Relaxed structures: NaBaZrBiO6

The Na and Ba atoms of NaBaZrBiO6 were arranged in different patterns on the sites that they share. All patterns used one cell of 20 atoms with 4 of these sites, and the atoms and the lattice relaxed.

NaBaZrBiO6 (I-4m2), relaxed in PBE (VASP):
{"group": "I-4m2", "cell": {"a": 5.949, "c": 8.41}, "sites": [["Ba", "2d", 0, 0.5, 0.75], ["Bi", "2a", 0, 0, 0], ["Na", "2c", 0, 0.5, 0.25], ["O", "4e", 0, 0, 0.2515], ["O", "8g", 0.2485, 0.2485, 0.5], ["Zr", "2b", 0, 0, 0.5]]}
